Relaxed structures from a DFT study of interstitial F in WO3 (P21/c)

They can include metastable forms and reference structures, such as a clean host or a free molecule. Learned potentials proposed many of the starting structures, and made any amorphous part.

A periodic cell (FO48W16, charge +1), relaxed in HSE06:
65
Lattice="0 -10.3897 0 10.5708 0 0.0118 5.0934 -5.1948 7.7434" pbc="T T T"
O 4.106 -6.739 0.045
O 9.216 -6.716 0.047
O 3.919 -1.516 0.046
O 9.382 -1.531 0.115
O 2.48 -5.381 1.637
W 1.296 -4.048 1.647
O 2.424 -10.415 1.685
O 7.731 -10.449 1.667
O 5.034 -10.153 1.719
F 10.137 -9.816 1.667
W 6.481 -9.097 1.659
W 1.456 -8.896 1.693
O 7.733 -5.245 1.712
O 10.355 -5.016 1.695
W 6.658 -3.803 1.663
O 5.069 -4.896 1.752
O 2.828 -7.845 2.117
O 7.968 -2.606 2.137
O 5.338 -2.362 2.136
W 3.857 -11.733 2.192
W 9.167 -11.553 2.203
O 8.005 -7.888 2.162
O 5.456 -7.539 2.214
O 10.718 -7.502 2.188
W 9.18 -6.536 2.22
W 4.094 -6.351 2.216
O 2.659 -2.713 2.156
O 11.053 -11.779 2.293
O 10.499 -2.683 2.416
O 6.519 -9.373 3.837
O 11.762 -9.263 3.787
O 6.497 -4.077 3.823
O 3.814 -11.345 3.885
O 9.03 -11.261 3.897
O 3.917 -6.102 3.918
O 9.12 -6.133 3.911
O 11.876 -4.279 3.85
O 10.284 -13.104 5.543
W 6.558 -9.052 5.546
W 11.724 -8.906 5.502
W 11.841 -3.872 5.539
W 6.434 -3.71 5.523
O 4.949 -13.073 5.578
O 7.66 -12.791 5.608
O 12.939 -12.844 5.57
O 4.991 -7.903 5.628
O 10.244 -7.875 5.588
O 7.649 -7.621 5.574
O 12.959 -7.609 5.604
O 5.244 -10.473 6.027
O 10.561 -10.457 5.981
O 13.119 -10.228 6.01
O 5.294 -5.26 6.05
O 10.542 -5.283 6.047
O 7.855 -5.009 6.031
W 9.227 -11.653 6.075
W 14.363 -11.535 6.09
O 7.881 -10.258 6.053
W 14.519 -6.443 6.127
W 9.075 -6.332 6.087
O 13.181 -5.082 6.086
O 6.417 -13.852 7.722
O 11.642 -13.929 7.709
O 6.396 -8.762 7.725
O 11.695 -8.717 7.697

A periodic cell (FO48W16, net moment 1 μB), relaxed in HSE06:
65
Lattice="0 -10.3897 0 10.5708 0 0.0118 5.0934 -5.1948 7.7434" pbc="T T T"
O 9.243 -6.738 0.048
O 3.93 -1.587 0.025
O 9.231 -1.581 0.034
O 3.958 -6.728 0.073
F 1.477 -5.787 0.532
W 1.158 -4.05 1.54
W 6.557 -9.276 1.647
O 5.072 -10.27 1.692
O 10.353 -10.233 1.715
W 1.206 -9.129 1.67
O 5.063 -5.055 1.697
W 6.499 -3.95 1.667
O 7.765 -10.603 1.751
O 2.462 -10.504 1.752
O 7.678 -5.378 1.764
O 10.177 -4.911 1.785
O 8.051 -8.003 2.147
O 5.505 -7.664 2.117
O 10.703 -7.591 2.133
O 2.528 -5.264 2.092
O 2.694 -2.785 2.102
O 5.394 -2.442 2.101
O 10.739 -2.448 2.077
W 3.824 -11.801 2.175
W 9.24 -11.826 2.202
O 2.778 -7.936 2.152
W 4.034 -6.658 2.212
W 9.13 -6.578 2.203
O 8.054 -2.794 2.164
O 6.478 -9.399 3.805
O 11.751 -9.363 3.829
O 6.46 -4.165 3.839
O 11.696 -4.118 3.818
O 3.852 -11.47 3.886
O 9.232 -11.471 3.908
O 4.02 -6.277 3.914
O 9.146 -6.248 3.912
W 6.458 -9.004 5.505
W 11.742 -9.001 5.534
O 7.625 -7.646 5.524
W 6.456 -3.803 5.541
W 11.734 -3.816 5.524
O 4.936 -13.177 5.623
O 12.908 -12.852 5.593
O 7.626 -12.836 5.588
O 4.934 -7.991 5.579
O 10.22 -7.993 5.619
O 12.913 -7.653 5.568
O 10.216 -13.183 5.683
O 13.197 -5.091 5.923
O 5.288 -10.55 5.99
O 10.59 -10.564 6.043
O 7.913 -10.257 5.969
O 13.178 -10.272 5.99
O 10.588 -5.385 6.014
O 7.902 -5.066 5.997
W 9.133 -11.607 6.098
W 14.408 -11.609 6.08
W 9.119 -6.419 6.066
W 14.433 -6.42 6.074
O 5.313 -5.363 6.059
O 6.379 -8.651 7.648
O 11.741 -14.094 7.694
O 6.408 -14.008 7.708
O 11.705 -8.822 7.705

A periodic cell (FO48W16, charge -1), relaxed in HSE06:
65
Lattice="0 -10.3897 0 10.5708 0 0.0118 5.0934 -5.1948 7.7434" pbc="T T T"
O 9.259 -6.745 0.033
O 3.948 -1.596 0.021
O 9.161 -1.525 0.044
O 3.885 -6.682 0.054
F 1.304 -5.829 0.447
W 1.259 -4.223 1.517
O 2.482 -10.47 1.718
O 5.076 -10.282 1.694
O 10.377 -10.244 1.714
W 6.546 -9.257 1.652
W 1.238 -9.133 1.662
O 7.714 -5.355 1.727
O 5.125 -5.07 1.69
W 6.54 -3.952 1.658
O 7.767 -10.56 1.84
O 10.19 -4.941 1.836
O 5.44 -7.657 2.005
O 10.706 -2.509 2.009
O 8.018 -7.957 2.134
O 2.657 -2.732 2.079
O 5.374 -2.462 2.132
W 3.839 -11.82 2.177
W 9.29 -11.845 2.194
O 2.727 -7.894 2.178
O 10.68 -7.616 2.167
W 3.982 -6.596 2.236
W 9.159 -6.575 2.214
O 2.672 -5.184 2.155
O 8.028 -2.77 2.176
O 11.758 -9.386 3.838
O 6.416 -9.308 3.817
O 6.474 -4.198 3.848
O 11.655 -4.105 3.819
O 3.823 -11.461 3.889
O 9.303 -11.508 3.913
O 9.125 -6.244 3.927
O 4.112 -6.365 3.963
W 6.449 -8.987 5.535
W 11.748 -9.008 5.539
O 7.61 -7.618 5.532
W 6.461 -3.808 5.544
W 11.715 -3.811 5.522
O 4.926 -13.191 5.6
O 7.617 -12.832 5.564
O 12.89 -12.845 5.591
O 10.212 -8 5.608
O 12.906 -7.647 5.557
O 10.2 -13.194 5.729
O 4.917 -8.012 5.706
O 5.277 -10.559 5.942
O 7.908 -10.251 5.902
O 13.208 -5.083 5.859
O 13.172 -10.268 6.004
O 10.596 -5.399 6.005
O 7.912 -5.054 6.02
W 9.122 -11.597 6.087
W 14.409 -11.619 6.065
O 10.587 -10.559 6.066
W 9.121 -6.427 6.062
W 14.426 -6.407 6.079
O 5.318 -5.363 6.09
O 11.776 -14.147 7.68
O 6.401 -13.982 7.702
O 11.709 -8.786 7.697
O 6.5 -8.708 7.654

A periodic cell (FO48W16, charge +3), relaxed in DD-RSH-CAM:
65
Lattice="0 -10.3897 0 10.5708 0 0.0118 5.0934 -5.1948 7.7434" pbc="T T T"
O 1.382 -8.956 0.021
O 4.016 -6.608 0.032
O 9.231 -6.45 0.054
O 9.315 -1.392 0.103
O 3.907 -1.263 0.08
W 6.366 -9.07 1.701
W 1.313 -8.851 1.73
W 1.273 -4.003 1.683
W 6.557 -3.906 1.692
O 7.634 -10.508 1.84
O 4.922 -10.099 1.838
F 10.17 -9.967 1.778
O 2.37 -5.433 1.77
O 4.996 -4.888 1.807
O 10.753 -7.471 1.934
O 7.673 -5.304 1.876
O 10.302 -4.848 1.886
O 2.003 -10.804 1.975
O 2.846 -8.007 2.03
O 8.046 -7.91 2.004
O 2.906 -2.866 1.962
O 5.542 -2.285 2.025
W 9.006 -11.619 2.13
O 5.447 -7.482 2.059
O 8.124 -2.75 2.067
O 10.994 -2.02 2.054
W 3.968 -1.453 2.147
W 9.104 -6.516 2.165
W 3.975 -6.396 2.161
O 11.776 -11.571 2.835
O 3.862 -11.576 3.843
O 9.175 -11.466 3.829
O 6.502 -9.162 3.812
O 11.67 -9.077 3.79
O 11.853 -3.956 3.806
O 6.415 -3.938 3.812
O 9.163 -6.36 3.871
O 3.874 -6.271 3.86
W 6.423 -14.089 5.529
W 6.569 -9.032 5.54
W 11.701 -8.891 5.53
W 11.853 -3.834 5.538
O 10.292 -13.088 5.676
O 7.659 -12.825 5.674
O 4.992 -7.877 5.718
O 7.665 -7.639 5.713
O 12.941 -7.633 5.697
O 4.972 -13.056 5.751
O 12.952 -12.847 5.751
O 13.102 -10.241 5.834
O 10.248 -7.862 5.766
O 5.221 -10.438 5.874
O 10.531 -10.442 5.933
O 7.857 -10.287 5.871
O 10.508 -5.254 5.896
O 5.234 -5.249 5.942
O 13.133 -5.104 5.916
O 7.828 -5.05 5.853
W 9.226 -11.646 6.055
W 14.367 -11.488 6.069
W 14.507 -6.447 6.099
W 9.079 -6.297 6.083
O 11.607 -14.12 7.746
O 6.369 -8.934 7.729
O 11.717 -8.908 7.739

A periodic cell (FO48W16, charge +2, net moment 1 μB), relaxed in DD-RSH-CAM:
65
Lattice="0 -10.3897 0 10.5708 0 0.0118 5.0934 -5.1948 7.7434" pbc="T T T"
O 6.709 -3.502 0.153
W 1.262 -9.193 1.501
O 2.447 -10.491 1.612
O 10.381 -10.159 1.589
W 6.473 -9.109 1.62
W 1.182 -3.899 1.616
O 5.052 -10.204 1.72
F 10.718 -7.471 1.699
O 5.067 -4.988 1.699
O 10.361 -5.009 1.686
O 7.731 -5.253 1.79
O 2.48 -5.245 1.843
O 7.747 -10.443 1.852
O 5.354 -7.572 1.913
O 10.678 -2.364 1.933
O 8.011 -7.87 1.992
W 6.389 -3.902 1.979
O 2.731 -2.658 2.039
O 2.664 -7.94 2.108
W 3.795 -6.567 2.15
W 9.045 -6.437 2.075
W 3.867 -11.706 2.153
W 9.132 -11.714 2.188
O 5.403 -2.362 2.159
O 8.021 -2.685 2.268
O 11.324 -8.699 3.466
O 3.793 -11.384 3.843
O 6.403 -9.145 3.776
O 9.25 -6.356 3.781
O 3.93 -6.309 3.847
O 6.427 -4.18 3.81
O 11.681 -3.966 3.778
O 9.338 -11.367 3.866
O 11.745 -9.684 4.145
O 7.683 -12.861 5.47
W 6.431 -8.926 5.486
W 11.712 -3.732 5.487
O 5.014 -13.132 5.563
O 12.936 -12.819 5.593
O 12.942 -7.674 5.649
O 7.679 -7.634 5.593
W 6.655 -3.876 5.61
O 10.251 -13.067 5.684
O 10.318 -8.005 5.712
O 4.978 -7.871 5.689
O 7.856 -10.258 5.809
O 7.908 -5.097 5.843
O 13.139 -5.053 5.816
O 5.252 -10.489 5.884
O 10.543 -5.317 5.878
W 3.98 -11.738 5.982
W 9.282 -6.567 6.012
O 5.263 -5.266 6.035
W 9.121 -11.511 6.069
O 13.174 -10.267 6.082
W 11.933 -9.025 6.13
W 14.402 -6.312 6.059
O 10.54 -10.475 6.261
O 6.485 -13.93 7.556
O 11.7 -14.13 7.657
O 8.845 -11.866 7.737
O 14.367 -11.888 7.703
O 6.448 -8.904 7.657
O 9.134 -6.684 7.726
O 14.219 -6.601 7.753

A periodic cell (FO48W16, charge +1), relaxed in DD-RSH-CAM:
65
Lattice="0 -10.3897 0 10.5708 0 0.0118 5.0934 -5.1948 7.7434" pbc="T T T"
O 4.121 -6.676 0.042
O 9.22 -6.634 0.039
O 3.921 -1.432 0.037
O 9.382 -1.45 0.105
W 1.305 -4.057 1.649
O 7.768 -10.407 1.715
F 10.157 -9.826 1.747
W 6.477 -9.109 1.659
W 1.45 -8.899 1.699
O 2.519 -5.352 1.68
O 10.402 -5.046 1.748
W 6.661 -3.798 1.671
O 2.433 -10.397 1.763
O 5.066 -10.189 1.764
O 7.778 -5.192 1.771
O 5.119 -4.944 1.816
O 2.795 -7.82 2.064
O 7.97 -7.845 2.098
O 10.684 -7.529 2.136
O 2.64 -2.689 2.101
O 7.932 -2.559 2.088
O 5.304 -2.396 2.082
W 3.853 -11.742 2.183
W 9.167 -11.554 2.203
O 5.418 -7.585 2.18
W 9.176 -6.54 2.21
W 4.096 -6.366 2.217
O 11.031 -11.819 2.265
O 10.477 -2.692 2.317
O 6.525 -9.311 3.845
O 11.759 -9.188 3.804
O 11.875 -4.193 3.847
O 6.494 -3.993 3.835
O 3.82 -11.42 3.875
O 9.039 -11.332 3.891
O 3.914 -6.169 3.91
O 9.119 -6.211 3.901
W 6.442 -14.088 5.533
W 11.731 -8.898 5.517
W 11.849 -3.874 5.541
O 10.333 -13.052 5.584
O 5 -13.02 5.63
O 12.985 -12.893 5.633
W 6.567 -9.059 5.551
O 10.297 -7.825 5.64
O 7.701 -7.678 5.627
O 7.709 -12.843 5.671
O 5.045 -7.852 5.674
O 13.004 -7.661 5.661
O 10.507 -10.407 5.943
O 5.188 -10.419 5.972
O 7.833 -10.312 6.004
O 13.068 -10.28 5.954
O 5.234 -5.207 6.001
O 10.485 -5.229 5.986
O 7.799 -5.068 5.968
O 13.127 -5.133 6.03
W 9.235 -11.648 6.079
W 14.358 -11.523 6.085
W 14.523 -6.438 6.123
W 9.069 -6.324 6.078
O 11.626 -13.998 7.715
O 6.41 -13.94 7.734
O 6.4 -8.84 7.725
O 11.691 -8.79 7.711

A periodic cell (FO48W16, net moment 1 μB), relaxed in DD-RSH-CAM:
65
Lattice="0 -10.3897 0 10.5708 0 0.0118 5.0934 -5.1948 7.7434" pbc="T T T"
O 9.238 -6.665 0.04
O 3.926 -1.511 0.017
O 9.237 -1.508 0.025
O 3.964 -6.661 0.066
F 1.485 -5.752 0.583
W 1.158 -4.056 1.536
O 5.127 -10.319 1.742
W 6.566 -9.285 1.655
W 1.212 -9.131 1.673
O 5.105 -5.094 1.746
W 6.502 -3.954 1.669
O 2.51 -10.454 1.808
O 7.82 -10.549 1.81
O 10.407 -10.272 1.763
O 7.713 -5.332 1.819
O 10.209 -4.941 1.836
O 5.348 -2.483 2.046
O 10.691 -2.485 2.032
O 2.735 -7.877 2.096
O 8.008 -7.95 2.087
O 5.459 -7.712 2.07
O 10.664 -7.624 2.076
O 2.582 -5.197 2.135
O 2.653 -2.744 2.051
O 8.011 -2.746 2.108
W 3.819 -11.806 2.172
W 9.236 -11.829 2.202
W 4.039 -6.666 2.202
W 9.132 -6.577 2.198
O 6.477 -9.334 3.816
O 11.745 -9.286 3.835
O 6.453 -4.087 3.844
O 11.7 -4.05 3.827
O 3.855 -11.545 3.877
O 9.237 -11.543 3.902
O 4.021 -6.346 3.899
O 9.148 -6.326 3.904
W 6.46 -9.005 5.512
W 11.744 -9 5.538
W 6.459 -3.801 5.545
W 11.74 -3.818 5.526
O 7.675 -12.892 5.642
O 4.981 -7.947 5.611
O 7.672 -7.704 5.575
O 12.96 -7.71 5.626
O 4.986 -13.133 5.673
O 10.269 -13.14 5.729
O 12.957 -12.91 5.651
O 10.268 -7.95 5.67
O 7.861 -10.315 5.929
O 13.128 -10.33 5.93
O 13.149 -5.15 5.867
O 7.851 -5.123 5.937
O 5.237 -10.508 5.952
O 10.535 -10.521 5.992
O 5.261 -5.319 6.005
O 10.532 -5.341 5.964
W 9.126 -11.606 6.095
W 14.404 -11.607 6.077
W 9.112 -6.417 6.059
W 14.428 -6.418 6.067
O 6.359 -8.689 7.649
O 11.74 -14.18 7.703
O 6.409 -14.082 7.715
O 11.703 -8.898 7.71

A periodic cell (FO48W16, charge -1), relaxed in DD-RSH-CAM:
65
Lattice="0 -10.3897 0 10.5708 0 0.0118 5.0934 -5.1948 7.7434" pbc="T T T"
O 9.25 -6.672 0.029
O 3.895 -6.614 0.04
O 3.946 -1.516 0.017
O 9.169 -1.45 0.035
F 1.311 -5.829 0.47
W 1.274 -4.23 1.522
W 6.551 -9.262 1.663
W 1.244 -9.139 1.666
O 5.173 -5.115 1.74
W 6.54 -3.958 1.661
O 2.529 -10.422 1.782
O 5.131 -10.331 1.752
O 10.433 -10.291 1.754
O 7.761 -5.296 1.786
O 7.82 -10.497 1.899
O 10.244 -4.988 1.894
O 5.375 -7.706 1.963
O 2.619 -2.689 2.035
O 10.655 -2.55 1.965
O 7.962 -7.896 2.079
O 2.674 -7.837 2.119
O 10.628 -7.663 2.108
O 7.976 -2.71 2.114
O 5.325 -2.506 2.076
W 3.834 -11.826 2.179
W 9.287 -11.85 2.189
W 3.971 -6.597 2.225
W 9.157 -6.578 2.213
O 2.716 -5.13 2.157
O 11.751 -9.308 3.843
O 6.41 -9.239 3.83
O 11.673 -4.034 3.832
O 9.308 -11.58 3.901
O 3.831 -11.536 3.886
O 4.081 -6.421 3.942
O 9.128 -6.323 3.922
O 6.466 -4.117 3.851
W 6.455 -8.987 5.542
W 11.75 -9.006 5.542
W 6.464 -3.806 5.545
W 11.727 -3.812 5.529
O 7.666 -12.887 5.616
O 7.664 -7.676 5.584
O 12.952 -7.702 5.618
O 4.979 -13.142 5.655
O 12.943 -12.901 5.657
O 4.969 -7.959 5.739
O 10.262 -7.955 5.661
O 10.256 -13.149 5.771
O 7.86 -10.309 5.848
O 13.159 -5.139 5.815
O 5.228 -10.51 5.919
O 13.126 -10.322 5.948
O 10.537 -10.516 6.007
O 10.542 -5.352 5.956
O 5.266 -5.321 6.027
O 7.862 -5.109 5.961
W 9.119 -11.596 6.077
W 14.406 -11.613 6.066
W 9.116 -6.422 6.059
W 14.419 -6.405 6.071
O 11.767 -14.225 7.694
O 6.408 -14.061 7.708
O 11.706 -8.867 7.701
O 6.494 -8.758 7.658

A periodic cell (FO48W16, charge +3), relaxed in r2SCAN:
65
Lattice="0 -10.3897 0 10.5708 0 0.0118 5.0934 -5.1948 7.7434" pbc="T T T"
O 1.385 -8.832 0.001
O 4.019 -6.727 0.039
O 9.224 -6.617 0.066
O 9.33 -1.529 0.119
O 3.884 -1.404 0.087
O 7.574 -10.566 1.732
O 4.864 -10.054 1.73
F 10.151 -9.958 1.695
W 6.352 -9.042 1.694
W 1.325 -8.847 1.743
O 2.323 -5.479 1.671
O 4.942 -4.841 1.717
W 1.256 -3.996 1.659
W 6.549 -3.89 1.692
O 7.612 -5.369 1.757
O 10.238 -4.818 1.772
O 2.024 -10.801 1.891
O 10.79 -7.437 2.038
W 8.983 -11.614 2.129
O 2.892 -8.039 2.109
O 8.08 -7.977 2.123
O 5.495 -7.429 2.147
O 2.923 -2.909 2.064
O 5.564 -2.244 2.123
W 3.954 -11.821 2.168
W 9.097 -6.512 2.167
W 3.958 -6.379 2.157
O 8.149 -2.805 2.178
O 10.972 -2.066 2.159
O 11.803 -11.604 2.884
O 9.159 -11.337 3.844
O 6.484 -9.317 3.79
O 11.687 -9.177 3.795
O 6.425 -4.072 3.796
O 11.846 -4.11 3.795
O 3.862 -11.43 3.875
O 3.856 -6.152 3.876
O 9.159 -6.207 3.885
W 6.411 -14.091 5.523
W 6.603 -9.05 5.531
W 11.688 -8.884 5.544
W 11.888 -3.858 5.541
O 10.194 -13.187 5.587
O 7.557 -12.704 5.579
O 12.847 -12.727 5.621
O 4.896 -7.977 5.63
O 7.558 -7.518 5.575
O 12.845 -7.502 5.631
O 4.869 -13.151 5.662
O 10.137 -7.954 5.689
O 7.978 -10.163 5.943
O 7.938 -4.916 5.95
W 9.254 -11.692 6.04
O 5.329 -10.533 5.984
O 10.643 -10.54 6.001
O 13.206 -10.115 5.957
O 10.616 -5.352 6.004
O 5.35 -5.349 6.017
O 13.256 -4.977 6.007
W 14.376 -11.491 6.073
W 14.536 -6.491 6.096
W 9.084 -6.298 6.083
O 11.627 -13.977 7.722
O 6.398 -8.805 7.697
O 11.708 -8.756 7.729
